Relaxed structures: TaRuO4

A uniaxial stress strained TaRuO4 along [001]. Positive strain is tensile. The atoms and the rest of the lattice relaxed, so that the only stress is the imposed one.

TaRuO4 (P21/c), +1.2% uniaxial strain along [001], spin-polarized, relaxed in PBEsol (VASP):
{"group": "P2_1/c", "cell": {"a": 4.912, "b": 4.91, "c": 5.024, "beta": 90.85}, "sites": [["O", "4e", 0.1546, 0.6577, 0.8442], ["O", "4e", 0.3507, 0.1512, 0.8431], ["Ru", "2a", 0, 0, 0], ["Ta", "2d", 0.5, 0, 0.5]]}

TaRuO4 (P21/c), +2.4% uniaxial strain along [001], spin-polarized, relaxed in PBEsol (VASP):
{"group": "P2_1/c", "cell": {"a": 4.894, "b": 4.885, "c": 5.083, "beta": 90.89}, "sites": [["O", "4e", 0.1535, 0.6567, 0.843], ["O", "4e", 0.3517, 0.1504, 0.8414], ["Ru", "2a", 0, 0, 0], ["Ta", "2d", 0.5, 0, 0.5]]}

TaRuO4 (P21/c), +3.6% uniaxial strain along [001], spin-polarized, relaxed in PBEsol (VASP):
{"group": "P2_1/c", "cell": {"a": 4.876, "b": 4.859, "c": 5.143, "beta": 90.93}, "sites": [["O", "4e", 0.1522, 0.6557, 0.8417], ["O", "4e", 0.3529, 0.1496, 0.8399], ["Ru", "2a", 0, 0, 0], ["Ta", "2d", 0.5, 0, 0.5]]}

TaRuO4 (P21/c), +3.6% uniaxial strain along [001], other dimensions held, spin-polarized, relaxed in PBEsol (VASP):
{"group": "P2_1/c", "cell": {"a": 4.929, "b": 4.936, "c": 5.143, "beta": 90.83}, "sites": [["O", "4e", 0.1558, 0.6578, 0.843], ["O", "4e", 0.3515, 0.1526, 0.8397], ["Ru", "2a", 0, 0, 0], ["Ta", "2d", 0.5, 0, 0.5]]}
